Relaxed structures: InAg3O2

In InAg3O2 at 7.5 GPa, every In atom was replaced by Li, Na, Au or Tl. Each began in the structure of InAg3O2, and the atoms and the lattice relaxed at 7.5 GPa within its symmetry.

LiAg3O2 (R-3m), at 7.5 GPa, relaxed in PBEsol:
{"group": "R-3m", "cell": {"a": 6.142, "c": 7.932}, "sites": [["Ag", "9e", 0, 0.5, 0], ["Li", "3a", 0, 0, 0], ["O", "6c", 0, 0, 0.2147]]}

NaAg3O2 (R-3m), at 7.5 GPa, relaxed in PBEsol:
{"group": "R-3m", "cell": {"a": 6.153, "c": 8.83}, "sites": [["Ag", "9e", 0, 0.5, 0], ["Na", "3a", 0, 0, 0], ["O", "6c", 0, 0, 0.2312]]}

AuAg3O2 (R-3m), at 7.5 GPa, relaxed in PBEsol:
{"group": "R-3m", "cell": {"a": 5.84, "c": 9.464}, "sites": [["Ag", "9e", 0, 0.5, 0], ["Au", "3a", 0, 0, 0], ["O", "6c", 0, 0, 0.2082]]}

TlAg3O2 (R-3m), at 7.5 GPa, relaxed in PBEsol:
{"group": "R-3m", "cell": {"a": 5.92, "c": 10.375}, "sites": [["Ag", "9e", 0, 0.5, 0], ["O", "6c", 0, 0, 0.2283], ["Tl", "3a", 0, 0, 0]]}
